Relaxed structures: Sn2SeTe

Biaxial strain was applied to Sn2SeTe in the (001) plane. Positive strain is tensile. Indices refer to the conventional cell of the ordered crystal (Amm2). The atoms and the rest of the lattice relaxed, so that the only stress is the imposed one.

Sn2SeTe (Amm2), unstable to distortion according to a learned potential, relaxed in rev-vdW-DF2 (Quantum ESPRESSO):
{"group": "Amm2", "cell": {"a": 4.444, "b": 4.394, "c": 12.089}, "sites": [["Se", "2b", 0.5, 0, 0.6396], ["Sn", "2a", 0, 0, 0.1256], ["Sn", "2b", 0.5, 0, 0.865], ["Te", "2a", 0, 0, 0.3697]]}

Sn2SeTe (Amm2), -3% biaxial strain in the (001) plane, relaxed in rev-vdW-DF2 (Quantum ESPRESSO):
{"group": "Amm2", "cell": {"a": 4.312, "b": 4.262, "c": 12.158}, "sites": [["Se", "2b", 0.5, 0, 0.6429], ["Sn", "2a", 0, 0, 0.1212], ["Sn", "2b", 0.5, 0, 0.8689], ["Te", "2a", 0, 0, 0.367]]}

Sn2SeTe (Amm2), -1.5% biaxial strain in the (001) plane, relaxed in rev-vdW-DF2 (Quantum ESPRESSO):
{"group": "Amm2", "cell": {"a": 4.379, "b": 4.327, "c": 12.127}, "sites": [["Se", "2b", 0.5, 0, 0.6407], ["Sn", "2a", 0, 0, 0.124], ["Sn", "2b", 0.5, 0, 0.8662], ["Te", "2a", 0, 0, 0.369]]}

Sn2SeTe (Amm2), +1.5% biaxial strain in the (001) plane, relaxed in rev-vdW-DF2 (Quantum ESPRESSO):
{"group": "Amm2", "cell": {"a": 4.512, "b": 4.459, "c": 12.063}, "sites": [["Se", "2b", 0.5, 0, 0.639], ["Sn", "2a", 0, 0, 0.1265], ["Sn", "2b", 0.5, 0, 0.8643], ["Te", "2a", 0, 0, 0.3701]]}

Sn2SeTe (Amm2), +3% biaxial strain in the (001) plane, relaxed in rev-vdW-DF2 (Quantum ESPRESSO):
{"group": "Amm2", "cell": {"a": 4.579, "b": 4.525, "c": 12.023}, "sites": [["Se", "2b", 0.5, 0, 0.6385], ["Sn", "2a", 0, 0, 0.127], ["Sn", "2b", 0.5, 0, 0.8639], ["Te", "2a", 0, 0, 0.3705]]}

Sn2SeTe (Amm2), +3% biaxial strain in the (001) plane, other dimensions held, relaxed in rev-vdW-DF2 (Quantum ESPRESSO):
{"group": "Amm2", "cell": {"a": 4.579, "b": 4.525, "c": 12.098}, "sites": [["Se", "2b", 0.5, 0, 0.6389], ["Sn", "2a", 0, 0, 0.128], ["Sn", "2b", 0.5, 0, 0.863], ["Te", "2a", 0, 0, 0.3701]]}
